Computed properties of Rb2Cs2Au8AsP3 (C222)

Rb2Cs2Au8AsP3 was built from RbKAu4P2 (I-4) by replacing K by Cs, then replacing 25% of the P by As in an ordered pattern.

The geometry is from r2SCAN (VASP, 450 eV cutoff) under symmetry constraints. Single-point runs followed with the hybrid HSE06 (VASP). Values from PBEsol (VASP) follow a separate relaxation.

Computing times, on virtual CPUs of a shared Intel Xeon server
Method | k-points | One run
r2SCAN (VASP) | 4×4×3 | 4.6 min on 6 CPUs
PBEsol (VASP) | 4×4×3 | 3.2 min on 4 CPUs
HSE06 (VASP) | 2×2×2 | 5.3 min on 16 CPUs
One run is the wall time to compute the 16-atom cell from scratch, at fixed geometry with those k-points, plus any analysis of its bands, orbitals and charges, which differs between methods.

The formation energy's elemental references include orthorhombic P. Optical values are for the mean permittivity over polarisations, from direct transitions, broadened by 0.1 eV or more, and lack excitons, local fields and phonons. They have a k-mesh of their own (6×6×4), which can leave them a few per cent off. For HSE06 they come from the transitions of r2SCAN, all moved by the difference between the direct gaps, which can jump by a few tenths of an eV where that gap changes its k-point or its bands. The onset of absorption is not the band gap. In tests on known crystals, it was typically 23% too low in PBEsol and 8% too low in r2SCAN, but 9% too high with the hybrid HSE06.

The crystal is orthorhombic (C222). Its primitive cell in POSCAR format:
Rb2Cs2Au8AsP3
1.0
-3.043 -3.043 -7.206
3.043 3.043 -7.206
6.0887 -6.0887 0
As P Cs Rb Au
1 3 2 2 8
Direct
0.5 0.5 0
0 0 0.5
0 0.5 0.2605
0.5 0 0.7395
0.5 0 0.2494
0 0.5 0.7506
0 0 0
0.5 0.5 0.5
0.7503 0.0024 0.6218
0.244 0.4973 0.131
0.756 0.5027 0.131
0.2497 0.9976 0.6218
0.0024 0.7503 0.3782
0.4973 0.244 0.869
0.5027 0.756 0.869
0.9976 0.2497 0.3782

At 0 K, the machine-learned potential PET-OMAD-S finds it unstable, with imaginary vibration at the zone centre (down to 59i cm⁻¹).

Property | Method and value
Band gap (eV) | r2SCAN gives 1.43, HSE06 gives 1.80, PBEsol gives 0.87
Formation energy (eV/atom) | r2SCAN gives −0.473, PBEsol gives −0.350
Volume per atom (Å³) | r2SCAN gives 33.38, PBEsol gives 32.01
Onset of strong absorption (10 per μm), in eV | r2SCAN gives 1.68, HSE06 gives 1.98, PBEsol gives 1.27

In r2SCAN the gap is nearly direct in this ordered cell; the valence edge is mainly Au d and P p.